Crystal record: YPt2Ga2 (I4/mmm)

YPt2Ga2 was derived from YPt2Si2 (I4/mmm) by replacing Si by Ga.

We optimised the atoms and lattice with plane-wave PBE in VASP, keeping the symmetry. For comparison we relaxed it with the machine-learned potential PET-OMat-S.

Computing times, on virtual CPUs of a shared server
Method | k-points | One run
PBE (VASP) | 9×9×9 | 84 s on 1 CPU
PET-OMat-S | n/a | under 1 s on 1 CPU
One run is the wall time to compute the 5-atom cell from scratch, at fixed geometry with those k-points, plus any analysis of its bands, orbitals and charges, which differs between methods.

The density of states is a broadened average over interpolated bands, and can be 20% or more from the value at the Fermi level itself.

The crystal is tetragonal (I4/mmm). Its primitive cell in JSON:
{"lattice_angstrom": [[-4.1373, 0.0, 0.0], [0.0, 4.1373, 0.0], [2.0686, -2.0686, -5.3753]], "species": ["Ga", "Ga", "Y", "Pt", "Pt"], "fractional": [[0.3852, 0.3852, 0.7704], [0.6148, 0.6148, 0.2296], [0.0, 0.0, 0.0], [0.75, 0.25, 0.5], [0.25, 0.75, 0.5]]}

Property | PBE | PET-OMat-S
Formation energy (eV/atom) | −0.870 | −0.873
Volume per atom (Å³) | 18.40 | 18.42
Bulk modulus (GPa) | n/a | 116
Density of states at E_F (states/eV per atom) | 0.50 | n/a

It has no band gap in PBE, and the states at the Fermi level are mainly Pt d and Y d.

At 0 K, PET-OMat-S finds no imaginary vibration in a supercell of 40 atoms.